Relaxed structures: IrO2

In IrO2, every Ir atom was replaced by Ru, Rh or Os. Each began in the structure of IrO2, and the atoms and the lattice relaxed within its symmetry.

RhO2 (P42/mnm), relaxed in LDA (VASP):
{"group": "P4_2/mnm", "cell": {"a": 4.426, "c": 3.061}, "sites": [["O", "4f", 0.1928, 0.8072, 0.5], ["Rh", "2a", 0, 0, 0]]}

OsO2 (P42/mnm), relaxed in LDA (VASP):
{"group": "P4_2/mnm", "cell": {"a": 4.443, "c": 3.182}, "sites": [["O", "4f", 0.1908, 0.8092, 0.5], ["Os", "2a", 0, 0, 0]]}

RhO2 (P42/mnm), held on the lattice of IrO2, relaxed in PBEsol (our DFT code):
{"group": "P4_2/mnm", "cell": {"a": 4.472, "c": 3.154}, "sites": [["O", "4f", 0.1913, 0.8087, 0.5], ["Rh", "2a", 0, 0, 0]]}

RhO2 (P42/mnm), held on the lattice of IrO2, relaxed in LDA (VASP):
{"group": "P4_2/mnm", "cell": {"a": 4.454, "c": 3.153}, "sites": [["O", "4f", 0.1909, 0.8091, 0.5], ["Rh", "2a", 0, 0, 0]]}
